Relaxed structures: Ta5Pd

Films of Ta5Pd with (110) faces were cut to different thicknesses. Each has the bulk's composition, and bare surfaces. The in-plane lattice was held at the bulk's, and all atoms relaxed.

The (110) surface of Ta5Pd (P4/mmm), 4.6 Å film, relaxed in r2SCAN:
12
Lattice="9.6557 0 0 0 4.6639 0 0 0 15.3205" pbc="T T F"
Ta 0 2.332 6.508
Ta 1.614 0 6.603
Pd 4.828 0 6.623
Ta 8.042 0 6.603
Ta 3.182 2.332 6.577
Ta 6.473 2.332 6.577
Ta 3.182 0 8.744
Ta 6.473 0 8.744
Ta 1.614 2.332 8.718
Pd 4.828 2.332 8.697
Ta 8.042 2.332 8.718
Ta 0 0 8.813

The (110) surface of Ta5Pd (P4/mmm), 4.6 Å film, relaxed in PBEsol:
12
Lattice="9.5634 0 0 0 4.6412 0 0 0 15.3205" pbc="T T F"
Ta 0 2.321 6.534
Ta 1.612 0 6.6
Pd 4.782 0 6.602
Ta 7.952 0 6.6
Ta 3.173 2.321 6.581
Ta 6.39 2.321 6.581
Ta 3.173 0 8.739
Ta 6.39 0 8.739
Ta 1.612 2.321 8.721
Pd 4.782 2.321 8.719
Ta 7.952 2.321 8.721
Ta 0 0 8.786

The (110) surface of Ta5Pd (P4/mmm), 7.0 Å film, relaxed in r2SCAN:
18
Lattice="9.6557 0 0 0 4.6639 0 0 0 17.641" pbc="T T F"
Ta 0 2.332 6.521
Ta 3.167 2.332 6.546
Ta 6.489 2.332 6.546
Ta 1.604 0 6.553
Pd 4.828 0 6.644
Ta 8.052 0 6.553
Ta 0 0 8.821
Ta 3.228 0 8.821
Ta 6.428 0 8.821
Ta 1.646 2.332 8.821
Pd 4.828 2.332 8.821
Ta 8.009 2.332 8.821
Pd 4.828 0 10.997
Ta 1.604 0 11.088
Ta 8.052 0 11.088
Ta 0 2.332 11.12
Ta 3.167 2.332 11.095
Ta 6.489 2.332 11.095

The (110) surface of Ta5Pd (P4/mmm), 7.0 Å film, relaxed in PBEsol:
18
Lattice="9.5634 0 0 0 4.6412 0 0 0 17.641" pbc="T T F"
Ta 1.592 0 6.56
Pd 4.782 0 6.639
Ta 7.971 0 6.56
Ta 0 2.321 6.551
Ta 3.147 2.321 6.551
Ta 6.417 2.321 6.551
Ta 0 0 8.821
Ta 3.205 0 8.821
Ta 6.358 0 8.821
Ta 1.639 2.321 8.821
Pd 4.782 2.321 8.821
Ta 7.924 2.321 8.821
Pd 4.782 0 11.002
Ta 1.592 0 11.081
Ta 7.971 0 11.081
Ta 0 2.321 11.09
Ta 3.147 2.321 11.09
Ta 6.417 2.321 11.09

The (110) surface of Ta5Pd (P4/mmm), 9.3 Å film, relaxed in r2SCAN:
24
Lattice="9.6557 0 0 0 4.6639 0 0 0 19.9615" pbc="T T F"
Ta 0 2.332 6.531
Ta 1.621 0 6.563
Pd 4.828 0 6.623
Ta 8.034 0 6.563
Ta 3.157 2.332 6.578
Ta 6.499 2.332 6.578
Ta 0 0 8.809
Ta 3.227 0 8.779
Ta 6.429 0 8.779
Ta 1.642 2.332 8.824
Ta 8.014 2.332 8.824
Pd 4.828 2.332 8.907
Ta 1.642 0 11.137
Pd 4.828 0 11.054
Ta 8.014 0 11.137
Ta 0 2.332 11.153
Ta 3.227 2.332 11.182
Ta 6.429 2.332 11.182
Pd 4.828 2.332 13.339
Ta 0 0 13.43
Ta 3.157 0 13.383
Ta 6.499 0 13.383
Ta 1.621 2.332 13.399
Ta 8.034 2.332 13.399

The (110) surface of Ta5Pd (P4/mmm), 9.3 Å film, relaxed in PBEsol:
24
Lattice="9.5634 0 0 0 4.6412 0 0 0 19.9615" pbc="T T F"
Ta 1.601 0 6.563
Pd 4.782 0 6.62
Ta 7.963 0 6.563
Ta 0 2.321 6.569
Ta 3.146 2.321 6.601
Ta 6.418 2.321 6.601
Ta 0 0 8.813
Ta 3.201 0 8.777
Ta 6.362 0 8.777
Ta 1.631 2.321 8.835
Ta 7.932 2.321 8.835
Pd 4.782 2.321 8.93
Pd 4.782 0 11.032
Ta 1.631 0 11.127
Ta 7.932 0 11.127
Ta 0 2.321 11.148
Ta 3.201 2.321 11.184
Ta 6.362 2.321 11.184
Pd 4.782 2.321 13.341
Ta 0 0 13.393
Ta 3.146 0 13.361
Ta 6.418 0 13.361
Ta 1.601 2.321 13.399
Ta 7.963 2.321 13.399
